Computed properties of Rb4WO5 (I4)

Rb4WO5 was built from Cs4WO5 (I4) by replacing Cs by Rb.

How was it computed?
We optimised the atoms and lattice with plane-wave HSE06 in our DFT code, keeping the symmetry. We then ran MGGAC (VASP) on the result. For comparison we relaxed it with r2SCAN (our DFT code) and the machine-learned potential SevenNet-l3i5.

Computing times, on virtual CPUs of a shared AMD EPYC server
Method | k-points | One run
HSE06 (our DFT code) | 5×5×5 | 1.7 min on 4 CPUs
r2SCAN (our DFT code) | 5×5×5 | 48 s on 1 CPU
MGGAC (VASP) | 5×5×5 | not given
mBJ (VASP) | 5×5×5 | not given
DD-PBE0 (VASP) | 3×3×3 | not given
SevenNet-l3i5 | n/a | under 1 s on 1 CPU
One run is the wall time to compute the 10-atom cell from scratch, at fixed geometry with those k-points, plus any analysis of its bands, orbitals and charges, which differs between methods. One run of DD-PBE0 (VASP) leaves out the run for its permittivity.

A machine-learned potential finds that this structure, once disturbed, distorts and gains at least 12 meV per atom. Spin-orbit coupling is left out of the properties listed below, though the crystal holds W. MGGAC is a meta-GGA whose exchange comes from a model hole and depends on the kinetic energy density alone.

What does the calculation predict?
Property | HSE06 | r2SCAN | SevenNet-l3i5 | MGGAC
Band gap (eV) | 4.26 | 3.52 | n/a | 3.73
Formation energy (eV/atom) | −1.869 | −2.062 | n/a | n/a
Volume per atom (Å³) | 20.72 | 20.10 | 21.51 | n/a
Harmonic-mean electron mass (m_e) | 0.582 | 0.603 | n/a | 0.654
Highest TO phonon at Γ (cm⁻¹) | n/a | n/a | 767 | n/a

In HSE06 the gap is direct. The hybrid DD-PBE0 in the program VASP disagrees on the band gap, giving 5.96 eV.

What is known of its stability?
At 0 K, PBEsol in our DFT code finds a vibration that is very soft or unstable.

Where are the atoms?
Tetragonal, I4 (No. 79), with a = 8.424 Å, c = 5.840 Å
O 2a (0, 0, 0.146), 8c (0.433, 0.292, 0.025)
Rb 8c (0.108, 0.297, 0.000)
W 2a (0, 0, 0.453)

Rb has 5 O at 2.75 to 3.17 Å; W has 5 O at 1.79 to 1.89 Å.